Computed properties of Bi3InSe6 (R-3m)

This crystal was built from Bi3InSe6 (R3m) by rearranging the In and Bi atoms into a pattern of space group R-3m.

Method
r2SCAN+D3(BJ): meta-GGA DFT (VASP), gave the structure
G0W0@r2SCAN: many-body GW (VASP), at the r2SCAN+D3(BJ) geometry
rev-vdW-DF2: plane-wave DFT (VASP), relaxed for itself

Computing times, on virtual CPUs of a shared Intel Xeon server
Method | k-points | One run
r2SCAN+D3(BJ) (VASP) | 8×8×8 | 11 min on 16 CPUs
rev-vdW-DF2 (VASP) | 8×8×8 | 5.7 min on 16 CPUs
HSE06+D3(BJ) (VASP) | 4×4×4 | 2.8 h on 16 CPUs
G0W0@r2SCAN (VASP) | 3×3×3 | 2.3 h on 16 CPUs
One run is the wall time to compute the 20-atom cell from scratch, at fixed geometry with those k-points, plus any analysis of its bands, orbitals and charges, which differs between methods. Semilocal runs correct the energies, forces and stresses of HSE06+D3(BJ) (VASP) for a coarse k-mesh, and a single run's time leaves them out.

The G0W0@r2SCAN gap is rough, as its basis and k-mesh aren't fully converged. Spin-orbit coupling is left out of the properties listed below, though the crystal holds Bi.

Structure
The crystal is trigonal, R-3m (No. 166, hexagonal axes), with a = 4.096 Å, c = 116.071 Å. Its sites are Se 6c (0, 0, 0.1971), 6c (0, 0, 0.3030), 6c (0, 0, 0.2482), 6c (0, 0, 0.4447), 6c (0, 0, 0.0547), 3b (0, 0, 1/2), 3a (0, 0, 0); In 6c (0, 0, 0.1004); Bi 6c (0, 0, 0.4015), 6c (0, 0, 0.1498), 6c (0, 0, 0.3501).

Properties
Property | Method and value
Band gap (eV) | r2SCAN+D3(BJ) gives 0.78, G0W0@r2SCAN gives 0.89, rev-vdW-DF2 gives 0.33
Formation energy (eV/atom) | r2SCAN+D3(BJ) gives −0.492, rev-vdW-DF2 gives −0.410
Volume per atom (Å³) | r2SCAN+D3(BJ) gives 28.11, rev-vdW-DF2 gives 28.14
Harmonic-mean electron mass (m_e) | r2SCAN+D3(BJ) gives 0.208, rev-vdW-DF2 gives 0.121

In r2SCAN+D3(BJ) the gap is direct in this ordered cell; the valence edge is mainly Se p. The tight-binding model GFN1-xTB disagrees on the volume per atom, giving 25.75 Å³.

Experiment
The measured band gap is 0.6 eV (quoted by Shi et al., 2020), while G0W0@r2SCAN gives 0.89 eV.